Relaxed structures: ScGe2BiSe5

In ScGe2BiSe5, one Ge atom in 8 (site 2 of 2) was replaced by Li or Ag. All runs used one cell of 36 atoms, in which the atoms and the lattice relaxed.

ScGe2BiSe5 (P3m1), relaxed in r2SCAN+rVV10:
{"group": "P3m1", "cell": {"a": 3.89, "c": 17.393}, "sites": [["Bi", "1c", "2/3", "1/3", 0.1096], ["Ge", "1a", 0, 0, 0.343], ["Ge", "1a", 0, 0, 0.658], ["Sc", "1b", "1/3", "2/3", 0.8887], ["Se", "1a", 0, 0, 0.9855], ["Se", "1b", "1/3", "2/3", 0.2061], ["Se", "1b", "1/3", "2/3", 0.582], ["Se", "1c", "2/3", "1/3", 0.4173], ["Se", "1c", "2/3", "1/3", 0.8097]]}

ScGe2BiSe5 (P3m1), relaxed in rVV10:
{"group": "P3m1", "cell": {"a": 3.97, "c": 17.374}, "sites": [["Bi", "1c", "2/3", "1/3", 0.1101], ["Ge", "1a", 0, 0, 0.3461], ["Ge", "1a", 0, 0, 0.6581], ["Sc", "1b", "1/3", "2/3", 0.886], ["Se", "1a", 0, 0, 0.9822], ["Se", "1b", "1/3", "2/3", 0.2083], ["Se", "1b", "1/3", "2/3", 0.5806], ["Se", "1c", "2/3", "1/3", 0.422], ["Se", "1c", "2/3", "1/3", 0.8066]]}

Li substituting for Ge (site 2 of 2) in ScGe2BiSe5 (P3m1), 1 in 8, relaxed in r2SCAN+rVV10:
{"group": "P3m1", "cell": {"a": 7.8, "c": 17.131}, "sites": [["Bi", "1b", "1/3", "2/3", 0.8883], ["Bi", "3d", 0.3329, 0.1664, 0.888], ["Ge", "1a", 0, 0, 0.3447], ["Ge", "3d", 0.0005, 0.5003, 0.3428], ["Ge", "3d", 0.5042, 0.0084, 0.6562], ["Li", "1a", 0, 0, 0.64], ["Sc", "1c", "2/3", "1/3", 0.1119], ["Sc", "3d", 0.1666, 0.3332, 0.1118], ["Se", "1a", 0, 0, 0.0155], ["Se", "1b", "1/3", "2/3", 0.1918], ["Se", "1b", "1/3", "2/3", 0.5844], ["Se", "1c", "2/3", "1/3", 0.4175], ["Se", "1c", "2/3", "1/3", 0.7911], ["Se", "3d", 0.001, 0.5005, 0.0145], ["Se", "3d", 0.1663, 0.3326, 0.7908], ["Se", "3d", 0.1666, 0.3332, 0.4205], ["Se", "3d", 0.3339, 0.1669, 0.1922], ["Se", "3d", 0.3428, 0.1714, 0.5882]]}

Li substituting for Ge (site 2 of 2) in ScGe2BiSe5 (P3m1), 1 in 8, relaxed in rVV10:
{"group": "P3m1", "cell": {"a": 7.957, "c": 17.201}, "sites": [["Bi", "1b", "1/3", "2/3", 0.8881], ["Bi", "3d", 0.3322, 0.1661, 0.8882], ["Ge", "1a", 0, 0, 0.3458], ["Ge", "3d", 0.0001, 0.5001, 0.3439], ["Ge", "3d", 0.5033, 0.0067, 0.6532], ["Li", "1a", 0, 0, 0.6332], ["Sc", "1c", "2/3", "1/3", 0.1139], ["Sc", "3d", 0.1667, 0.3334, 0.1138], ["Se", "1a", 0, 0, 0.0177], ["Se", "1b", "1/3", "2/3", 0.1937], ["Se", "1b", "1/3", "2/3", 0.5793], ["Se", "1c", "2/3", "1/3", 0.4201], ["Se", "1c", "2/3", "1/3", 0.7908], ["Se", "3d", 0.0008, 0.5004, 0.0167], ["Se", "3d", 0.1664, 0.3328, 0.7894], ["Se", "3d", 0.1666, 0.3332, 0.4226], ["Se", "3d", 0.3337, 0.1669, 0.1939], ["Se", "3d", 0.3407, 0.1704, 0.584]]}

Ag substituting for Ge (site 2 of 2) in ScGe2BiSe5 (P3m1), 1 in 8, relaxed in r2SCAN+rVV10:
{"group": "P3m1", "cell": {"a": 7.795, "c": 17.074}, "sites": [["Ag", "1a", 0, 0, 0.6565], ["Bi", "1b", "1/3", "2/3", 0.8842], ["Bi", "3d", 0.3316, 0.1658, 0.8878], ["Ge", "1a", 0, 0, 0.3438], ["Ge", "3d", 0.0006, 0.5003, 0.3421], ["Ge", "3d", 0.5037, 0.0074, 0.6562], ["Sc", "1c", "2/3", "1/3", 0.1118], ["Sc", "3d", 0.1668, 0.3336, 0.1122], ["Se", "1a", 0, 0, 0.0157], ["Se", "1b", "1/3", "2/3", 0.1932], ["Se", "1b", "1/3", "2/3", 0.5834], ["Se", "1c", "2/3", "1/3", 0.4176], ["Se", "1c", "2/3", "1/3", 0.7911], ["Se", "3d", 0.0015, 0.5007, 0.015], ["Se", "3d", 0.1634, 0.3269, 0.7875], ["Se", "3d", 0.1667, 0.3333, 0.4199], ["Se", "3d", 0.3338, 0.1669, 0.1932], ["Se", "3d", 0.3453, 0.1727, 0.5869]]}

Ag substituting for Ge (site 2 of 2) in ScGe2BiSe5 (P3m1), 1 in 8, relaxed in rVV10:
{"group": "P3m1", "cell": {"a": 7.955, "c": 17.162}, "sites": [["Ag", "1a", 0, 0, 0.6528], ["Bi", "1b", "1/3", "2/3", 0.8843], ["Bi", "3d", 0.3315, 0.1657, 0.8879], ["Ge", "1a", 0, 0, 0.3451], ["Ge", "3d", 0.0007, 0.5003, 0.3433], ["Ge", "3d", 0.5029, 0.0058, 0.6531], ["Sc", "1c", "2/3", "1/3", 0.1136], ["Sc", "3d", 0.1668, 0.3337, 0.114], ["Se", "1a", 0, 0, 0.0176], ["Se", "1b", "1/3", "2/3", 0.1946], ["Se", "1b", "1/3", "2/3", 0.5781], ["Se", "1c", "2/3", "1/3", 0.4196], ["Se", "1c", "2/3", "1/3", 0.7909], ["Se", "3d", 0.0014, 0.5007, 0.0171], ["Se", "3d", 0.1632, 0.3264, 0.7865], ["Se", "3d", 0.1666, 0.3333, 0.4222], ["Se", "3d", 0.3337, 0.1668, 0.1945], ["Se", "3d", 0.3438, 0.1719, 0.5825]]}
